Ga12Te9SeS2 (P31m)

Ga12Te9SeS2 was derived from Ga4Te3Se (P3m1; itself made from GaTe by substitution) by replacing 66.7% of the Se by S in an ordered pattern.

The DFT code relaxed the cell in PBE+D3(BJ), with the DFT code's soft PAW datasets, plane waves to 420 eV, Gaussian smearing of 0.02 eV. That geometry also served for the hybrid HSE06+D3(BJ)-ATM. A copy was also relaxed with the machine-learned potential PET-MAD-S 1.6+D3(BJ).

Computing times, on virtual CPUs of a shared Intel Xeon (Granite Rapids) server
Method | k-points | One run
PBE+D3(BJ) | 4×4×2 | 2.9 min on 2 CPUs
HSE06+D3(BJ)-ATM | 2×2×1 | 5.5 min on 2 CPUs
PET-MAD-S 1.6+D3(BJ) | n/a | under 1 s on 1 CPU
One run is the wall time to compute the 24-atom cell from scratch, at fixed geometry with those k-points, plus any analysis of its bands, orbitals and charges, which differs between methods.

Spin-orbit coupling is left out of the properties listed below, though the crystal holds Te. The formation energy's elemental references include the S8 molecule.

Band gap (eV): PBE+D3(BJ) gives 0.40, HSE06+D3(BJ)-ATM gives 0.90
Formation energy (eV/atom): PBE+D3(BJ) gives −0.363, PET-MAD-S 1.6+D3(BJ) gives −0.487
Volume per atom (Å³): PBE+D3(BJ) gives 28.09, PET-MAD-S 1.6+D3(BJ) gives 28.23
Bulk modulus (GPa): PET-MAD-S 1.6+D3(BJ) gives 28

In PBE+D3(BJ) the gap is nearly direct in this ordered cell.

At 0 K, PET-MAD-S 1.6+D3(BJ) finds no imaginary vibration at the zone centre.

The crystal is trigonal, P31m (No. 157), with a = 6.901 Å, c = 16.348 Å. Its sites are Ga 3c (0, 0.6575, 0.8349), 2b (1/3, 2/3, 0.3202), 1a (0, 0, 0.3193), 2b (1/3, 2/3, 0.1714), 1a (0, 0, 0.1703), 3c (0, 0.6633, 0.6850); S 2b (1/3, 2/3, 0.8909); Se 1a (0, 0, 0.8974); Te 3c (0, 0.6656, 0.0906), 2b (1/3, 2/3, 0.6033), 1a (0, 0, 0.6070), 3c (0, 0.6674, 0.4010).